Relaxed structures: TiMoCoAl

The amount of Nb in TiMoCoAl was varied, by putting it in place of one Ti atom in cells of 32 and 16 atoms. In each cell the atoms and the lattice relaxed.

TiMoCoAl (F-43m), spin-polarized, relaxed in PBEsol (Quantum ESPRESSO):
{"group": "F-43m", "cell": {"a": 6.069}, "sites": [["Al", "4b", 0, 0, 0.5], ["Co", "4c", 0.25, 0.25, 0.25], ["Mo", "4a", 0, 0, 0], ["Ti", "4d", 0.25, 0.25, 0.75]]}

TiMoCoAl (F-43m), spin-polarized, relaxed in LDA (our DFT code) (doubtful):
{"group": "F-43m", "cell": {"a": 5.999}, "sites": [["Al", "4b", 0, 0, 0.5], ["Co", "4c", 0.25, 0.25, 0.25], ["Mo", "4a", 0, 0, 0], ["Ti", "4d", 0.25, 0.25, 0.75]]}

TiMoCoAl (F-43m), spin-polarized, relaxed in HSE06 (our DFT code) (doubtful):
{"group": "F-43m", "cell": {"a": 6.129}, "sites": [["Al", "4b", 0, 0, 0.5], ["Co", "4c", 0.25, 0.25, 0.25], ["Mo", "4a", 0, 0, 0], ["Ti", "4d", 0.25, 0.25, 0.75]]}

Nb substituting for Ti in TiMoCoAl (F-43m), 12.5% Nb, spin-polarized, relaxed in PBEsol (Quantum ESPRESSO):
{"group": "F-43m", "cell": {"a": 12.153}, "sites": [["Al", "16e", 0.1253, 0.1253, 0.3747], ["Al", "16e", 0.1253, 0.1253, 0.8747], ["Co", "4c", 0.25, 0.25, 0.25], ["Co", "4d", 0.25, 0.25, 0.75], ["Co", "24f", 0, 0, 0.2524], ["Mo", "16e", 0.1251, 0.1251, 0.6251], ["Mo", "16e", 0.1259, 0.1259, 0.1259], ["Nb", "4a", 0, 0, 0], ["Ti", "4b", 0, 0, 0.5], ["Ti", "24g", 0.0006, 0.25, 0.75]]}

Nb substituting for Ti in TiMoCoAl (F-43m), 12.5% Nb, spin-polarized, relaxed in LDA (our DFT code) (doubtful):
{"group": "F-43m", "cell": {"a": 12.012}, "sites": [["Al", "16e", 0.125, 0.125, 0.875], ["Al", "16e", 0.1253, 0.1253, 0.3747], ["Co", "4c", 0.25, 0.25, 0.25], ["Co", "4d", 0.25, 0.25, 0.75], ["Co", "24f", 0, 0, 0.2546], ["Mo", "16e", 0.1253, 0.1253, 0.6253], ["Mo", "16e", 0.1265, 0.1265, 0.1265], ["Nb", "4a", 0, 0, 0], ["Ti", "4b", 0, 0, 0.5], ["Ti", "24g", 0.0006, 0.25, 0.75]]}

Nb substituting for Ti in TiMoCoAl (F-43m), 12.5% Nb, spin-polarized, relaxed in r2SCAN (our DFT code) (doubtful):
{"group": "F-43m", "cell": {"a": 12.294}, "sites": [["Al", "16e", 0.1249, 0.1249, 0.3751], ["Al", "16e", 0.1259, 0.1259, 0.8741], ["Co", "4c", 0.25, 0.25, 0.25], ["Co", "4d", 0.25, 0.25, 0.75], ["Co", "24f", 0, 0, 0.2503], ["Mo", "16e", 0.1249, 0.1249, 0.6249], ["Mo", "16e", 0.1257, 0.1257, 0.1257], ["Nb", "4a", 0, 0, 0], ["Ti", "4b", 0, 0, 0.5], ["Ti", "24g", 0.0002, 0.25, 0.75]]}

Nb substituting for Ti in TiMoCoAl (F-43m), 25% Nb, spin-polarized, relaxed in PBEsol (Quantum ESPRESSO):
{"group": "P-43m", "cell": {"a": 6.084}, "sites": [["Al", "4e", 0.2512, 0.2512, 0.2512], ["Co", "1b", 0.5, 0.5, 0.5], ["Co", "3d", 0, 0, 0.5], ["Mo", "4e", 0.2525, 0.2525, 0.7475], ["Nb", "1a", 0, 0, 0], ["Ti", "3c", 0, 0.5, 0.5]]}

Nb substituting for Ti in TiMoCoAl (F-43m), 25% Nb, spin-polarized, relaxed in LDA (our DFT code) (doubtful):
{"group": "P-43m", "cell": {"a": 6.016}, "sites": [["Al", "4e", 0.2508, 0.2508, 0.2508], ["Co", "1b", 0.5, 0.5, 0.5], ["Co", "3d", 0, 0, 0.5], ["Mo", "4e", 0.2529, 0.2529, 0.7471], ["Nb", "1a", 0, 0, 0], ["Ti", "3c", 0, 0.5, 0.5]]}

Nb substituting for Ti in TiMoCoAl (F-43m), 25% Nb, spin-polarized, relaxed in r2SCAN (our DFT code) (doubtful):
{"group": "P-43m", "cell": {"a": 6.157}, "sites": [["Al", "4e", 0.2519, 0.2519, 0.2519], ["Co", "1b", 0.5, 0.5, 0.5], ["Co", "3d", 0, 0, 0.5], ["Mo", "4e", 0.2515, 0.2515, 0.7485], ["Nb", "1a", 0, 0, 0], ["Ti", "3c", 0, 0.5, 0.5]]}

Nb substituting for Ti in TiMoCoAl (F-43m), 25% Nb, spin-polarized, relaxed in HSE06 (our DFT code) (doubtful):
{"group": "P-43m", "cell": {"a": 6.154}, "sites": [["Al", "4e", 0.2521, 0.2521, 0.2521], ["Co", "1b", 0.5, 0.5, 0.5], ["Co", "3d", 0, 0, 0.5], ["Mo", "4e", 0.2513, 0.2513, 0.7487], ["Nb", "1a", 0, 0, 0], ["Ti", "3c", 0, 0.5, 0.5]]}
